Relaxed structures: Al2TaNbO8

In Al2TaNbO8, every Al atom was replaced by Sc, Ti or Y. Each began in the structure of Al2TaNbO8, and the atoms and the lattice relaxed within its symmetry.

Al2TaNbO8 (Pnc2), relaxed in PBEsol (VASP):
{"group": "Pnc2", "cell": {"a": 4.765, "b": 4.473, "c": 11.294}, "sites": [["Al", "2a", 0, 0, 0.5661], ["Al", "2b", 0.5, 0, 0.435], ["Nb", "2a", 0, 0, 0.8324], ["O", "4c", 0.1693, 0.727, 0.1873], ["O", "4c", 0.1721, 0.7332, 0.9419], ["O", "4c", 0.3271, 0.233, 0.5572], ["O", "4c", 0.3305, 0.2266, 0.3124], ["Ta", "2b", 0.5, 0, 0.1689]]}

Ti2TaNbO8 (Pnc2), held on the lattice of Al2TaNbO8, relaxed in PBEsol (VASP):
{"group": "Pnc2", "cell": {"a": 4.765, "b": 4.473, "c": 11.294}, "sites": [["Nb", "2a", 0, 0, 0.8269], ["O", "4c", 0.1673, 0.7425, 0.9449], ["O", "4c", 0.171, 0.7448, 0.1931], ["O", "4c", 0.3314, 0.2423, 0.5561], ["O", "4c", 0.3327, 0.241, 0.3063], ["Ta", "2b", 0.5, 0, 0.1719], ["Ti", "2a", 0, 0, 0.5701], ["Ti", "2b", 0.5, 0, 0.4303]]}
